Relaxed structures from a DFT study of interstitial Ti in LiTaO3 (R3c)

They can include metastable forms and reference structures, such as a clean host or a free molecule. Learned potentials proposed many of the starting structures, and made any amorphous part.

A periodic cell (Li38O114Ta38Ti, charge +4), relaxed in r2SCAN:
191
Lattice="7.706 10.3812 4.6005 12.8434 -1.483 -4.6005 -5.1374 11.8642 -4.6005" pbc="T T T"
O 8.367 8.981 -7.551
O 6.158 10.553 -7.545
O 8.597 11.776 -7.548
Li 5.138 8.915 -6.895
Li 10.275 8.872 -6.836
Li 7.697 13.317 -6.436
Ta 10.231 5.933 -6.226
Ta 2.569 10.387 -6.175
Ta 7.72 10.398 -6.199
Ta 10.274 14.829 -6.108
O 11.963 5.702 -5.28
O 12.192 11.933 -5.252
O 9.616 16.367 -5.259
O 12.232 2.972 -5.225
O 9.279 4.611 -5.222
O 6.787 5.707 -5.229
O 4.505 7.471 -5.231
O 9.645 7.456 -5.236
O 1.575 9.069 -5.214
O 6.719 9.077 -5.235
O 11.841 9.065 -5.228
O -0.925 10.192 -5.215
O 4.225 10.176 -5.233
O 9.358 10.173 -5.244
O 1.93 11.93 -5.242
O 7.084 11.914 -5.203
O 4.13 13.504 -5.232
O 9.271 13.508 -5.217
O 6.796 14.606 -5.215
O 11.923 14.64 -5.247
O 11.838 17.951 -5.247
Li 10.25 2.962 -4.622
Li 2.58 7.411 -4.644
Li 7.716 7.401 -4.602
Li 12.844 7.447 -4.599
Li 0.045 11.856 -4.578
Li 5.136 11.859 -4.57
Li 10.281 11.853 -4.556
Li 7.69 16.318 -4.56
Li 12.852 16.326 -4.556
Ta 10.273 0.008 -3.881
Li 12.811 1.491 -3.899
Ta 7.712 4.437 -3.888
Ta 12.745 4.518 -3.935
Ta 0 8.91 -3.88
Ta 5.182 8.919 -3.921
Ta 10.296 8.897 -3.893
Ta -2.568 13.228 -3.924
Ta 2.56 13.348 -3.874
Ta 12.859 13.331 -3.874
Ta 10.281 17.823 -3.879
Ta 15.412 17.829 -3.899
Ta 7.685 13.345 -3.802
O 13.879 3.071 -3.057
O -1.965 14.944 -3.053
O 8.656 -0.183 -2.913
O 5.783 1.513 -2.919
O 11.038 1.535 -2.938
O 3.566 3.129 -2.943
O 8.74 3.112 -2.939
O 6.056 4.243 -2.905
O 11.204 4.255 -2.92
O 3.218 5.984 -2.946
O 8.345 5.967 -2.923
O 13.502 5.957 -2.944
O 1.003 7.573 -2.903
O 6.144 7.583 -2.942
O 11.283 7.563 -2.944
O -1.642 8.687 -2.928
O 3.503 8.702 -2.921
O 8.627 8.683 -2.929
O 13.757 8.677 -2.936
O 0.636 10.444 -2.925
O 5.774 10.443 -2.932
O 10.92 10.425 -2.931
O 16.047 10.419 -2.92
O -1.6 12.02 -2.901
O 3.564 12.031 -2.926
O 8.707 12.018 -2.908
O 13.85 12.019 -2.926
O 0.898 13.133 -2.942
O 11.199 13.134 -2.939
O 16.319 13.143 -2.935
O 6.042 13.157 -2.895
O 3.197 14.891 -2.942
O 8.363 14.882 -2.911
O 13.483 14.883 -2.942
O 0.972 16.472 -2.945
O 6.144 16.482 -2.932
O 11.286 16.486 -2.942
O 16.418 16.483 -2.931
O 3.474 17.594 -2.949
O 8.632 17.592 -2.938
O 13.78 17.604 -2.924
O 10.927 19.346 -2.94
Li -0.026 5.962 -2.38
Li 5.152 5.953 -2.377
Li 7.736 1.466 -2.273
Li 15.415 5.93 -2.29
Li 2.568 10.418 -2.285
Li 7.706 10.392 -2.288
Li 12.849 10.374 -2.299
Li -0.012 14.819 -2.295
Li 5.121 14.846 -2.315
Li 10.29 14.836 -2.293
Li 15.384 14.831 -2.277
Li 7.722 19.269 -2.279
Li 10.263 5.944 -2.245
Ta 5.18 2.882 -1.672
Ta 2.616 7.491 -1.665
Ta 10.273 2.945 -1.573
Ta 7.729 7.432 -1.628
Ta 12.849 7.392 -1.598
Ta 17.971 7.431 -1.576
Ta 0.026 11.871 -1.564
Ta 5.115 11.856 -1.567
Ta 10.292 11.858 -1.583
Ta 15.422 11.86 -1.58
Ta 2.518 16.329 -1.615
Ta 7.707 16.334 -1.582
Ta 12.857 16.33 -1.602
Ta 5.162 20.742 -1.617
O 1.902 0.091 -0.66
O 6.669 6.06 -0.664
O 4.111 1.657 -0.627
O 6.76 2.777 -0.623
O 1.661 2.931 -0.596
O 4.319 4.464 -0.625
O 9.649 4.482 -0.629
O 1.684 5.958 -0.614
O 11.831 6.094 -0.635
O 4.217 7.205 -0.632
O 9.341 7.195 -0.635
O 14.495 7.205 -0.642
O 1.918 8.916 -0.618
O 7.058 8.931 -0.622
O 12.2 8.933 -0.631
O 17.368 8.972 -0.626
O 4.114 10.53 -0.631
O 9.27 10.542 -0.63
O 14.418 10.537 -0.623
O 19.624 10.627 -0.602
O 1.653 11.654 -0.617
O 6.773 11.654 -0.624
O 11.936 11.652 -0.625
O 17.079 11.657 -0.637
O 4.469 13.402 -0.636
O 9.642 13.398 -0.644
O 14.772 13.385 -0.616
O 1.557 14.998 -0.639
O 6.69 15.008 -0.636
O 11.843 14.997 -0.645
O 4.2 16.133 -0.648
O 9.358 16.118 -0.64
O 1.929 17.859 -0.635
O 7.07 17.866 -0.629
O 4.136 19.463 -0.632
O 1.647 20.559 -0.632
Li 7.714 13.362 -0.192
Li 12.84 13.347 -0.052
Li 7.732 4.428 -0.002
Li 5.121 8.933 0.015
Li 10.261 8.892 -0.001
Li 15.415 8.895 0.026
Li 2.561 13.344 0.029
Li 5.146 17.836 -0.008
Ti 2.576 4.438 0.11
Ta 5.06 14.9 0.635
Ta 10.267 5.922 0.713
Ta 5.229 5.995 0.669
Ta 12.839 10.325 0.672
Ta 2.567 10.372 0.731
Ta 7.699 10.352 0.69
Ta 10.308 14.842 0.669
O 3.433 5.649 1.542
O 6.081 13.487 1.623
O 8.615 14.655 1.623
O 5.792 7.453 1.684
O 10.916 7.468 1.678
O 3.586 9.049 1.672
O 8.714 9.068 1.671
O 13.865 9.058 1.667
O 6.064 10.172 1.676
O 11.207 10.174 1.668
O 8.38 11.914 1.663
O 5.773 16.351 1.663
Li 10.297 11.841 2.219
Li 5.077 11.835 2.307
Li 7.736 7.428 2.354
Ta 7.6 13.369 2.75
Li 7.668 10.384 4.568

A periodic cell (Li38O114Ta38Ti, charge +2), relaxed in r2SCAN:
191
Lattice="7.706 10.3812 4.6005 12.8434 -1.483 -4.6005 -5.1374 11.8642 -4.6005" pbc="T T T"
Li 7.708 10.377 -9.162
O 8.349 8.95 -7.532
O 6.146 10.544 -7.528
O 8.636 11.67 -7.519
Li 5.154 8.898 -6.875
Li 10.263 8.895 -6.874
Li 7.693 13.344 -6.86
Ta 10.276 5.922 -6.183
Ta 2.571 10.403 -6.167
Ta 7.722 10.398 -6.193
Ta 10.259 14.823 -6.174
O 11.925 14.634 -5.25
O 12.187 3.003 -5.228
O 9.277 4.602 -5.218
O 6.801 5.722 -5.216
O 11.933 5.723 -5.219
O 4.511 7.463 -5.229
O 9.639 7.456 -5.22
O 1.557 9.072 -5.228
O 6.718 9.059 -5.23
O 11.84 9.063 -5.231
O -0.93 10.185 -5.231
O 4.229 10.19 -5.232
O 9.361 10.165 -5.224
O 1.92 11.926 -5.216
O 7.073 11.916 -5.225
O 12.193 11.918 -5.231
O 4.133 13.499 -5.214
O 9.283 13.521 -5.219
O 6.79 14.613 -5.23
O 9.65 16.36 -5.187
O 11.832 17.972 -5.187
Li 2.57 7.414 -4.828
Li 10.244 2.941 -4.57
Li 7.721 7.407 -4.583
Li 12.788 7.44 -4.608
Li -0.001 11.879 -4.584
Li 5.143 11.868 -4.567
Li 10.273 11.862 -4.562
Li 7.71 16.307 -4.577
Li 12.845 16.318 -4.574
Ta 10.268 -0.005 -3.882
Ta 7.717 4.444 -3.874
Ta 12.779 4.38 -3.916
Ta -0.044 8.928 -3.915
Ta 5.186 8.919 -3.915
Ta 10.288 8.888 -3.895
Ta 7.696 13.348 -3.867
Ta -2.568 13.363 -3.895
Ta 2.566 13.357 -3.873
Ta 12.843 13.353 -3.882
Ta 15.414 17.786 -3.867
Ta 10.274 17.795 -3.784
O 3.28 5.934 -2.974
O 13.644 5.948 -2.969
O 0.93 7.538 -2.973
O 11.318 7.553 -2.954
O 3.495 8.77 -2.974
O -1.926 14.923 -2.954
O 8.623 -0.209 -2.928
O 5.788 1.531 -2.916
O 10.914 1.532 -2.934
O 3.578 3.104 -2.927
O 8.715 3.12 -2.92
O 13.837 3.129 -2.918
O 6.066 4.24 -2.917
O 11.187 4.253 -2.911
O 8.356 5.982 -2.921
O 6.136 7.583 -2.917
O -1.669 8.695 -2.927
O 8.636 8.688 -2.926
O 13.771 8.697 -2.919
O 0.639 10.421 -2.918
O 5.796 10.444 -2.928
O 10.925 10.413 -2.919
O 16.072 10.43 -2.912
O -1.568 12.033 -2.925
O 3.57 12.031 -2.917
O 8.714 12.023 -2.93
O 13.85 12.027 -2.933
O 0.915 13.143 -2.921
O 6.054 13.145 -2.915
O 11.196 13.132 -2.928
O 16.326 13.137 -2.92
O 3.214 14.885 -2.92
O 8.343 14.882 -2.924
O 13.49 14.882 -2.929
O 0.996 16.458 -2.91
O 6.143 16.469 -2.928
O 11.268 16.457 -2.882
O 16.413 16.466 -2.914
O 3.491 17.583 -2.934
O 8.619 17.605 -2.883
O 13.764 17.581 -2.924
O 10.937 19.325 -2.884
Li 7.708 1.484 -2.266
Li -0.032 5.899 -2.318
Li 5.178 5.919 -2.312
Li 10.282 5.935 -2.259
Li 2.558 10.421 -2.311
Li 7.71 10.389 -2.274
Li 12.848 10.39 -2.259
Li -0.009 14.832 -2.259
Li 5.133 14.83 -2.266
Li 10.266 14.812 -2.274
Li 15.413 14.824 -2.266
Li 7.696 19.292 -2.273
Ta 2.568 7.414 -1.896
Li 15.418 5.929 -1.744
Ta -0.001 2.93 -1.605
Ta 10.27 2.95 -1.567
Ta 5.144 2.97 -1.582
Ta 7.736 7.429 -1.605
Ta 12.847 7.429 -1.574
Ta 17.994 7.403 -1.574
Ta 10.283 11.84 -1.593
Ta -0.029 11.881 -1.605
Ta 5.13 11.866 -1.583
Ta 15.402 11.874 -1.567
Ta 2.585 16.315 -1.566
Ta 7.685 16.301 -1.567
Ta 12.863 16.298 -1.566
Ta 5.114 20.765 -1.593
O 1.928 0.057 -0.624
O 4.136 1.652 -0.618
O 1.643 2.754 -0.631
O 6.788 2.766 -0.618
O 4.49 4.506 -0.618
O 9.639 4.493 -0.625
O 1.585 6.088 -0.604
O 6.717 6.086 -0.626
O 11.85 6.082 -0.65
O 4.209 7.224 -0.604
O 9.363 7.209 -0.631
O 14.482 7.19 -0.588
O 1.914 8.931 -0.605
O 7.069 8.943 -0.631
O 12.208 8.927 -0.62
O 17.325 8.941 -0.65
O 4.128 10.532 -0.618
O 9.262 10.538 -0.622
O 14.399 10.54 -0.628
O 19.544 10.531 -0.629
O 11.922 11.644 -0.625
O 1.646 11.672 -0.627
O 6.775 11.653 -0.619
O 17.053 11.651 -0.625
O 4.486 13.393 -0.618
O 9.626 13.381 -0.631
O 14.763 13.4 -0.615
O 1.566 14.998 -0.623
O 6.694 14.977 -0.614
O 11.85 14.97 -0.63
O 4.224 16.107 -0.615
O 9.346 16.09 -0.629
O 7.042 17.846 -0.631
O 1.932 17.852 -0.629
O 4.126 19.445 -0.623
O 1.63 20.557 -0.62
Li 2.572 4.388 -0.01
Li 7.742 4.432 0.03
Li 5.187 8.929 -0.01
Li 10.277 8.898 0.038
Li 15.407 8.894 0.027
Li 7.694 13.336 0.017
Li 12.846 13.337 0.034
Li 2.564 13.385 0.03
Li 5.13 17.796 0.033
Ti 2.568 7.415 0.535
Ta 5.227 5.909 0.686
Ta 10.28 5.927 0.718
Ta 7.69 10.371 0.706
Ta 12.85 10.386 0.733
Ta 2.542 10.469 0.685
Ta 5.128 14.821 0.727
Ta 10.269 14.775 0.686
O 3.439 5.878 1.634
O 3.465 8.937 1.633
O 6.019 10.149 1.647
O 5.784 7.452 1.682
O 10.913 7.465 1.671
O 8.693 9.059 1.683
O 13.854 9.061 1.678
O 11.193 10.169 1.67
O 8.343 11.904 1.674
O 6.14 13.499 1.68
O 8.636 14.621 1.683
O 5.776 16.355 1.683
Li 7.713 7.403 2.341
Li 5.138 11.854 2.341
Li 10.28 11.853 2.326

A periodic cell (Li38O114Ta38Ti), relaxed in r2SCAN:
191
Lattice="7.706 10.3812 4.6005 12.8434 -1.483 -4.6005 -5.1374 11.8642 -4.6005" pbc="T T T"
O 8.448 8.943 -7.544
O 6.167 10.527 -7.541
O 8.645 11.664 -7.527
Li 5.142 8.898 -6.866
Li 7.712 13.349 -6.85
Li 10.326 8.907 -6.433
Ta 10.302 5.98 -6.211
Ta 2.538 10.32 -6.208
Ta 7.718 10.362 -6.188
Ta 10.275 14.828 -6.188
O 1.587 8.878 -5.305
O -1.004 10.214 -5.262
O 1.939 11.936 -5.292
O 12.207 3.003 -5.212
O 9.286 4.657 -5.236
O 6.789 5.734 -5.217
O 11.941 5.736 -5.242
O 4.492 7.467 -5.225
O 9.654 7.479 -5.199
O 6.702 9.056 -5.243
O 11.818 9.097 -5.158
O 4.177 10.174 -5.22
O 9.35 10.166 -5.192
O 7.08 11.898 -5.239
O 12.144 11.945 -5.157
O 4.161 13.537 -5.188
O 9.272 13.505 -5.23
O 6.804 14.627 -5.234
O 11.922 14.636 -5.232
O 9.631 16.357 -5.233
O 11.85 17.948 -5.228
Li 10.278 2.989 -4.567
Li 7.721 7.423 -4.567
Li 12.852 7.445 -4.601
Li 5.145 11.858 -4.586
Li 7.715 16.309 -4.557
Li 12.865 16.297 -4.583
Li 2.572 7.368 -4.545
Li 10.25 11.869 -4.548
Ti 0.158 11.763 -4.227
Ta 0.057 8.997 -3.982
Ta 10.275 -0.011 -3.877
Ta 7.73 4.458 -3.89
Ta 12.845 4.456 -3.884
Ta 5.127 8.898 -3.885
Li -2.629 10.345 -3.886
Ta 2.533 13.312 -3.909
Ta 12.827 13.345 -3.875
Ta -2.601 13.373 -3.919
Ta 7.71 13.354 -3.885
Ta 10.285 17.777 -3.893
Ta 15.395 17.774 -3.917
Ta 10.296 8.908 -3.808
O -1.607 11.9 -2.992
O 8.624 17.566 -2.952
O 8.632 -0.244 -2.938
O 5.797 1.526 -2.935
O 10.922 1.517 -2.904
O 3.575 3.112 -2.903
O 8.727 3.127 -2.936
O 13.853 3.12 -2.938
O 6.078 4.232 -2.912
O 11.204 4.252 -2.931
O 3.23 5.981 -2.923
O 8.351 5.99 -2.926
O 13.501 5.984 -2.925
O 1.05 7.604 -2.917
O 6.143 7.577 -2.936
O 11.274 7.559 -2.889
O 3.511 8.707 -2.901
O 8.617 8.707 -2.902
O 13.77 8.698 -2.915
O -1.655 8.811 -2.944
O 5.778 10.44 -2.942
O 10.932 10.437 -2.876
O 16.085 10.435 -2.894
O 3.541 12.008 -2.914
O 8.721 12.029 -2.929
O 13.855 12.046 -2.905
O 6.049 13.136 -2.943
O 16.352 13.148 -2.922
O 11.186 13.179 -2.885
O -1.916 14.849 -2.921
O 3.202 14.907 -2.896
O 8.348 14.866 -2.922
O 13.484 14.903 -2.921
O 1.006 16.51 -2.915
O 6.138 16.475 -2.927
O 11.279 16.473 -2.916
O 16.433 16.491 -2.937
O 3.503 17.619 -2.917
O 13.777 17.614 -2.912
O 10.927 19.321 -2.948
O 0.73 10.42 -2.768
O 0.864 13.259 -2.831
Li 7.725 1.471 -2.287
Li 10.271 5.92 -2.28
Li 15.422 5.932 -2.289
Li 0.021 5.985 -2.3
Li 5.135 5.95 -2.267
Li 7.701 10.393 -2.306
Li 12.86 10.393 -2.28
Li 5.128 14.824 -2.298
Li 15.423 14.851 -2.282
Li 7.707 19.232 -2.344
Li 2.624 10.359 -2.172
Li 10.259 14.848 -2.25
Li -0.014 14.906 -2.229
Ta 10.284 2.944 -1.584
Ta -0.024 2.975 -1.603
Ta 5.149 2.972 -1.589
Ta 2.516 7.428 -1.603
Ta 7.694 7.418 -1.583
Ta 12.863 7.403 -1.575
Ta 17.979 7.417 -1.588
Ta 5.11 11.878 -1.607
Ta 10.275 11.894 -1.568
Ta 15.44 11.885 -1.59
Ta 2.583 16.28 -1.622
Ta 7.705 16.338 -1.572
Ta 12.853 16.309 -1.579
Ta 0.039 11.912 -1.532
O 1.684 2.725 -0.658
O 1.947 0.014 -0.638
O 4.247 1.544 -0.575
O 6.795 2.756 -0.633
O 4.483 4.463 -0.608
O 9.629 4.507 -0.637
O 1.566 6.086 -0.622
O 6.698 6.082 -0.633
O 11.858 6.087 -0.622
O 4.216 7.192 -0.637
O 9.348 7.21 -0.637
O 14.507 7.213 -0.62
O 1.945 8.964 -0.601
O 7.033 8.952 -0.64
O 12.213 8.951 -0.641
O 17.345 8.952 -0.631
O 14.422 10.549 -0.624
O 19.557 10.544 -0.628
O 4.135 10.552 -0.624
O 9.262 10.553 -0.632
O 1.674 11.715 -0.556
O 6.777 11.674 -0.643
O 11.934 11.677 -0.628
O 17.074 11.669 -0.609
O 4.499 13.405 -0.628
O 9.617 13.398 -0.595
O 14.786 13.407 -0.625
O 1.56 15.023 -0.593
O 6.707 14.985 -0.626
O 11.851 14.993 -0.605
O 4.227 16.123 -0.614
O 9.356 16.087 -0.622
O 7.047 17.836 -0.624
O 1.951 17.875 -0.632
O 4.171 19.521 -0.616
O 1.65 20.574 -0.628
Li 10.279 8.907 -0.147
Li 7.694 4.431 0.034
Li 2.561 4.473 0.027
Li 5.104 8.884 0.009
Li 15.438 8.895 0.013
Li 20.542 8.894 -0.003
Li 2.585 13.39 0.029
Li 7.704 13.369 0.015
Li 12.866 13.357 0.024
Li 5.147 17.83 -0.005
Ta 10.26 5.898 0.685
Ta 5.121 5.957 0.696
Ta 2.573 10.401 0.737
Ta 7.657 10.417 0.666
Ta 12.876 10.397 0.68
Ta 10.287 14.836 0.733
Ta 5.152 14.871 0.696
O 10.941 7.47 1.615
O 8.65 9.032 1.617
O 11.168 10.225 1.6
O 3.484 5.715 1.667
O 5.775 7.476 1.668
O 13.815 9.047 1.679
O 3.573 9.064 1.686
O 6.047 10.19 1.67
O 8.341 11.907 1.664
O 6.153 13.524 1.676
O 8.641 14.634 1.696
O 5.803 16.389 1.665
Li 7.665 7.391 2.332
Li 5.141 11.872 2.342
Li 10.244 11.886 2.278
Ta 10.235 8.924 2.79

A periodic cell (Li38O114Ta38Ti, charge +1, atomic moments summing to 0.9 μB), relaxed in r2SCAN:
191
Lattice="7.706 10.3812 4.6005 12.8434 -1.483 -4.6005 -5.1374 11.8642 -4.6005" pbc="T T T"
O 8.446 8.948 -7.544
O 6.157 10.527 -7.542
O 8.615 11.679 -7.527
Li 5.153 8.89 -6.87
Li 7.708 13.361 -6.854
Li 10.301 8.896 -6.426
Ta 10.275 5.95 -6.191
Ta 2.598 10.347 -6.234
Ta 7.71 10.37 -6.185
Ta 10.277 14.832 -6.188
O 1.895 11.917 -5.274
O 12.208 3.007 -5.228
O 9.281 4.631 -5.231
O 6.791 5.729 -5.224
O 11.93 5.734 -5.246
O 4.495 7.472 -5.239
O 9.643 7.465 -5.201
O 1.547 9.061 -5.246
O 6.701 9.054 -5.242
O 11.81 9.081 -5.17
O -0.975 10.225 -5.216
O 4.21 10.184 -5.233
O 9.344 10.165 -5.199
O 7.075 11.901 -5.231
O 12.161 11.951 -5.195
O 4.157 13.523 -5.215
O 9.27 13.511 -5.232
O 6.799 14.626 -5.238
O 11.926 14.642 -5.237
O 9.627 16.361 -5.224
O 11.849 17.95 -5.223
Li 10.281 2.974 -4.573
Li 2.579 7.412 -4.57
Li 7.718 7.42 -4.57
Li 12.848 7.438 -4.597
Li 5.153 11.861 -4.58
Li 10.263 11.868 -4.561
Li 7.708 16.309 -4.571
Li 12.862 16.3 -4.577
Ti 0.089 11.845 -4.253
Ta 10.289 -0.004 -3.891
Ta 7.718 4.455 -3.888
Ta 12.85 4.459 -3.889
Ta 0.004 8.878 -3.924
Ta 5.133 8.889 -3.885
Li -2.632 10.37 -3.876
Ta 7.709 13.347 -3.886
Ta 12.829 13.342 -3.888
Ta -2.629 13.389 -3.913
Ta 2.579 13.354 -3.911
Ta 10.281 17.775 -3.9
Ta 15.397 17.788 -3.908
Ta 10.301 8.906 -3.814
O -1.641 11.923 -2.979
O 8.635 -0.207 -2.933
O 5.789 1.536 -2.939
O 10.929 1.525 -2.921
O 3.566 3.12 -2.907
O 8.72 3.128 -2.936
O 13.855 3.126 -2.942
O 6.065 4.24 -2.915
O 11.202 4.247 -2.938
O 3.223 5.983 -2.927
O 8.349 5.983 -2.924
O 13.499 5.982 -2.928
O 1.004 7.56 -2.931
O 6.138 7.575 -2.931
O 11.274 7.558 -2.894
O 3.482 8.691 -2.937
O 8.618 8.7 -2.905
O 13.77 8.689 -2.921
O -1.679 8.809 -2.937
O 0.683 10.398 -2.865
O 5.771 10.434 -2.942
O 10.93 10.44 -2.886
O 16.072 10.433 -2.911
O 3.544 12.015 -2.927
O 8.72 12.033 -2.93
O 13.854 12.043 -2.919
O 6.053 13.138 -2.943
O 0.927 13.242 -2.85
O 11.192 13.169 -2.901
O 16.351 13.158 -2.919
O -1.919 14.853 -2.917
O 3.233 14.916 -2.929
O 8.351 14.878 -2.924
O 13.479 14.9 -2.93
O 1.013 16.488 -2.924
O 6.146 16.477 -2.926
O 11.281 16.478 -2.92
O 16.428 16.487 -2.939
O 3.507 17.619 -2.92
O 8.637 17.589 -2.923
O 13.779 17.611 -2.919
O 10.924 19.327 -2.933
Li 7.713 1.489 -2.299
Li 0.004 5.943 -2.272
Li 5.138 5.946 -2.268
Li 10.274 5.925 -2.281
Li 15.423 5.936 -2.291
Li 7.703 10.388 -2.303
Li 12.86 10.391 -2.289
Li 5.144 14.828 -2.283
Li 10.274 14.839 -2.262
Li 15.405 14.846 -2.284
Li 7.732 19.271 -2.323
Li 2.595 10.359 -2.219
Li -0.006 14.889 -2.229
Ta -0.026 2.975 -1.612
Ta 5.142 2.986 -1.602
Ta 10.291 2.958 -1.598
Ta 2.555 7.421 -1.589
Ta 7.703 7.419 -1.582
Ta 12.862 7.409 -1.577
Ta 17.974 7.417 -1.591
Ta 0.015 11.9 -1.572
Ta 5.11 11.873 -1.604
Ta 10.278 11.892 -1.57
Ta 15.437 11.886 -1.599
Ta 2.586 16.294 -1.608
Ta 7.718 16.313 -1.59
Ta 12.852 16.304 -1.583
O 1.672 2.732 -0.656
O 1.956 0.011 -0.63
O 4.217 1.575 -0.584
O 6.789 2.749 -0.641
O 4.48 4.477 -0.615
O 9.637 4.506 -0.638
O 1.561 6.091 -0.635
O 6.693 6.086 -0.633
O 11.857 6.088 -0.62
O 4.212 7.199 -0.632
O 9.354 7.21 -0.63
O 14.506 7.21 -0.621
O 7.043 8.949 -0.632
O 17.342 8.947 -0.623
O 1.932 8.955 -0.628
O 12.212 8.953 -0.638
O 4.137 10.542 -0.632
O 19.555 10.542 -0.63
O 9.265 10.556 -0.632
O 14.42 10.551 -0.636
O 1.666 11.67 -0.6
O 6.779 11.671 -0.642
O 11.931 11.678 -0.628
O 17.073 11.661 -0.623
O 4.494 13.403 -0.629
O 9.623 13.411 -0.611
O 14.779 13.405 -0.627
O 1.571 15.015 -0.613
O 6.71 14.989 -0.63
O 11.85 14.993 -0.609
O 4.233 16.115 -0.624
O 9.361 16.108 -0.625
O 7.051 17.834 -0.619
O 1.965 17.869 -0.633
O 4.188 19.518 -0.608
O 1.654 20.56 -0.637
Li 10.282 8.91 -0.126
Li 7.698 4.45 0.021
Li 2.56 4.475 0.022
Li 5.118 8.892 0.023
Li 15.424 8.899 -0.007
Li 2.569 13.362 0.008
Li 7.709 13.366 0.011
Li 12.858 13.353 0.015
Li 5.123 17.804 -0.006
Ta 5.136 5.941 0.71
Ta 10.27 5.902 0.69
Ta 2.567 10.401 0.717
Ta 7.664 10.419 0.67
Ta 12.885 10.397 0.682
Ta 10.281 14.839 0.725
Ta 5.146 14.861 0.7
O 10.958 7.465 1.64
O 8.681 9.042 1.629
O 11.188 10.214 1.62
O 3.487 5.716 1.666
O 5.776 7.466 1.671
O 3.578 9.063 1.679
O 13.842 9.059 1.66
O 6.058 10.183 1.677
O 8.346 11.91 1.664
O 6.15 13.517 1.671
O 8.635 14.63 1.685
O 5.795 16.39 1.659
Li 7.674 7.404 2.324
Li 5.133 11.867 2.331
Li 10.255 11.878 2.283
Ta 10.251 8.914 2.806
Li 7.694 10.374 4.586
